Crystal record: Cd4Hg2Se2Te3S (C2)

Cd4Hg2Se2Te3S was derived from Cd2HgSeTe2 (Imm2; itself made from CdTe by substitution) by replacing 25% of the Te by S in an ordered pattern.

We optimised the atoms and lattice with plane-wave HSE06 in our DFT code, keeping the symmetry. For comparison we relaxed it with r2SCAN (our DFT code) and the machine-learned potential SevenNet-0+D3(BJ).

Computing times, on virtual CPUs of a shared AMD EPYC server
Method | k-points | One run
HSE06 (our DFT code) | 3×3×3 | 2.5 min on 2 CPUs
r2SCAN (our DFT code) | 4×5×5 | 2.8 min on 2 CPUs
HLE17 (VASP) | 4×5×5 | not given
r2SCAN+D3(BJ) (our DFT code) | 4×5×5 | 2.3 min on 1 CPU
SevenNet-0+D3(BJ) | n/a | under 1 s on 1 CPU
One run is the wall time to compute the 12-atom cell from scratch, at fixed geometry with those k-points, plus any analysis of its bands, orbitals and charges, which differs between methods. Semilocal runs correct the energies, forces and stresses of HSE06 (our DFT code) for a coarse k-mesh, and a single run's time leaves them out.

Spin-orbit coupling is left out of the properties listed below, though the crystal holds Hg and Te. The formation energy's elemental references include the S8 molecule. The HSE06 k-mesh is coarse, which can put its gap about 0.05 eV off.

Method | Band gap (eV) | Formation energy (eV/atom) | Volume per atom (Å³) | Bulk modulus (GPa)
HSE06 | 0.90 | −0.522 | 31.51 | n/a
r2SCAN | 0.49 | −0.492 | 31.47 | n/a
SevenNet-0+D3(BJ) | n/a | −0.347 | 31.19 | 44

In HSE06 the gap is direct in this ordered cell. PBEsol in our DFT code disagrees on the band gap, giving 0.07 eV.

At 0 K, HSE06 finds no imaginary vibration at the zone centre. Its HSE06 energy of mixing from Cd2HgSeTe2 and Cd2HgSeS2 in the Imm2 structure is +17 meV/atom.

data_Cd4Hg2Se2Te3S
_symmetry_space_group_name_H-M 'C2'
_symmetry_Int_Tables_number 5
_cell_length_a 6.329
_cell_length_b 18.876
_cell_length_c 6.33
_cell_angle_alpha 90
_cell_angle_beta 90.16
_cell_angle_gamma 90
loop_
_atom_site_label
_atom_site_fract_x
_atom_site_fract_y
_atom_site_fract_z
Se1 0 0.0005 0
Se2 0 0.5048 0.5
Cd1 0.271 0.2433 0.2271
Cd2 0.2469 0.4243 0.7418
S1 0 0.6613 0
Te1 0 0.1658 0.5
Te2 0 0.3347 0
Te3 0 0.8329 0.5
Hg1 0.2449 0.5823 0.2371